Relaxed structures: SrAg4

Films of SrAg4 with (100) faces were cut to different thicknesses. Each has the bulk's composition, and bare surfaces. The in-plane lattice was held at the bulk's, and all atoms relaxed.

The (100) surface of SrAg4 (I4/mmm), 4.3 Å film, relaxed in r2SCAN:
10
Lattice="12.1051 0 0 0 4.3796 0 0 0 15.1398" pbc="T T F"
Ag 1.371 2.19 6.165
Ag 10.734 2.19 6.165
Ag 3.069 0 6.704
Ag 9.036 0 6.704
Sr 6.053 2.19 6.962
Sr 0 0 8.178
Ag 2.984 2.19 8.436
Ag 9.122 2.19 8.436
Ag 4.682 0 8.975
Ag 7.423 0 8.975

The (100) surface of SrAg4 (I4/mmm), 4.3 Å film, relaxed in PBEsol:
10
Lattice="12.1797 0 0 0 4.2796 0 0 0 15.1398" pbc="T T F"
Ag 1.363 2.14 6.201
Ag 10.817 2.14 6.201
Ag 3.067 0 6.715
Ag 9.113 0 6.715
Sr 6.09 2.14 6.965
Sr 0 0 8.175
Ag 3.023 2.14 8.424
Ag 9.157 2.14 8.424
Ag 4.727 0 8.939
Ag 7.452 0 8.939

The (100) surface of SrAg4 (I4/mmm), 4.3 Å film, relaxed in r2SCAN+SOC:
10
Lattice="12.0982 0 0 0 4.3784 0 0 0 15.1398" pbc="T T F"
Ag 1.37 2.189 6.166
Ag 10.728 2.189 6.166
Ag 3.065 0 6.706
Ag 9.034 0 6.706
Sr 6.049 2.189 6.961
Sr 0 0 8.179
Ag 2.984 2.189 8.434
Ag 9.114 2.189 8.434
Ag 4.679 0 8.974
Ag 7.419 0 8.974

The (100) surface of SrAg4 (I4/mmm), 6.4 Å film, relaxed in r2SCAN:
15
Lattice="12.1051 0 0 0 4.3796 0 0 0 17.2797" pbc="T T F"
Ag 1.337 2.19 6.37
Ag 10.768 2.19 6.37
Sr 6.053 2.19 6.581
Ag 2.956 0 6.651
Ag 9.149 0 6.651
Sr 0 0 8.64
Ag 4.743 0 8.64
Ag 7.362 0 8.64
Ag 2.992 2.19 8.64
Ag 9.113 2.19 8.64
Ag 2.956 0 10.628
Ag 9.149 0 10.628
Sr 6.053 2.19 10.699
Ag 1.337 2.19 10.91
Ag 10.768 2.19 10.91

The (100) surface of SrAg4 (I4/mmm), 6.4 Å film, relaxed in PBEsol:
15
Lattice="12.1797 0 0 0 4.2796 0 0 0 17.2797" pbc="T T F"
Ag 1.327 2.14 6.397
Ag 10.853 2.14 6.397
Sr 6.09 2.14 6.62
Ag 2.956 0 6.72
Ag 9.224 0 6.72
Sr 0 0 8.64
Ag 4.791 0 8.64
Ag 7.389 0 8.64
Ag 3.006 2.14 8.64
Ag 9.173 2.14 8.64
Ag 2.956 0 10.56
Ag 9.224 0 10.56
Sr 6.09 2.14 10.66
Ag 1.327 2.14 10.883
Ag 10.853 2.14 10.883

The (100) surface of SrAg4 (I4/mmm), 6.4 Å film, relaxed in r2SCAN+SOC:
15
Lattice="12.0982 0 0 0 4.3784 0 0 0 17.2797" pbc="T T F"
Ag 1.336 2.189 6.371
Ag 10.762 2.189 6.371
Sr 6.049 2.189 6.582
Ag 2.953 0 6.654
Ag 9.145 0 6.654
Sr 0 0 8.64
Ag 4.74 0 8.64
Ag 7.358 0 8.64
Ag 2.99 2.189 8.64
Ag 9.108 2.189 8.64
Ag 2.953 0 10.626
Ag 9.145 0 10.626
Sr 6.049 2.189 10.697
Ag 1.336 2.189 10.908
Ag 10.762 2.189 10.908

The (100) surface of SrAg4 (I4/mmm), 8.6 Å film, relaxed in r2SCAN:
20
Lattice="12.1051 0 0 0 4.3796 0 0 0 19.4195" pbc="T T F"
Ag 1.359 2.19 6.224
Ag 10.746 2.19 6.224
Ag 3.04 0 6.656
Ag 9.065 0 6.656
Sr 6.053 2.19 6.775
Sr 0 0 8.371
Ag 3.042 2.19 8.478
Ag 9.064 2.19 8.478
Ag 4.721 0 8.81
Ag 7.384 0 8.81
Ag 1.331 2.19 10.609
Ag 10.774 2.19 10.609
Ag 3.011 0 10.942
Ag 9.094 0 10.942
Sr 6.053 2.19 11.049
Sr 0 0 12.645
Ag 3.012 2.19 12.763
Ag 9.093 2.19 12.763
Ag 4.694 0 13.196
Ag 7.411 0 13.196

The (100) surface of SrAg4 (I4/mmm), 8.6 Å film, relaxed in PBEsol:
20
Lattice="12.1797 0 0 0 4.2796 0 0 0 19.4195" pbc="T T F"
Ag 1.349 2.14 6.308
Ag 10.831 2.14 6.308
Ag 3.029 0 6.727
Ag 9.151 0 6.727
Sr 6.09 2.14 6.812
Sr 0 0 8.421
Ag 3.057 2.14 8.543
Ag 9.123 2.14 8.543
Ag 4.772 0 8.796
Ag 7.408 0 8.796
Ag 1.318 2.14 10.623
Ag 10.862 2.14 10.623
Ag 3.033 0 10.876
Ag 9.147 0 10.876
Sr 6.09 2.14 10.998
Sr 0 0 12.607
Ag 3.061 2.14 12.693
Ag 9.119 2.14 12.693
Ag 4.741 0 13.112
Ag 7.439 0 13.112

The (100) surface of SrAg4 (I4/mmm), 8.6 Å film, relaxed in r2SCAN+SOC:
20
Lattice="12.0982 0 0 0 4.3784 0 0 0 19.4195" pbc="T T F"
Ag 1.358 2.189 6.225
Ag 10.74 2.189 6.225
Ag 3.036 0 6.658
Ag 9.062 0 6.658
Sr 6.049 2.189 6.773
Sr 0 0 8.373
Ag 3.039 2.189 8.479
Ag 9.059 2.189 8.479
Ag 4.718 0 8.808
Ag 7.38 0 8.808
Ag 1.331 2.189 10.611
Ag 10.767 2.189 10.611
Ag 3.01 0 10.94
Ag 9.088 0 10.94
Sr 6.049 2.189 11.047
Sr 0 0 12.647
Ag 3.013 2.189 12.762
Ag 9.085 2.189 12.762
Ag 4.691 0 13.195
Ag 7.407 0 13.195
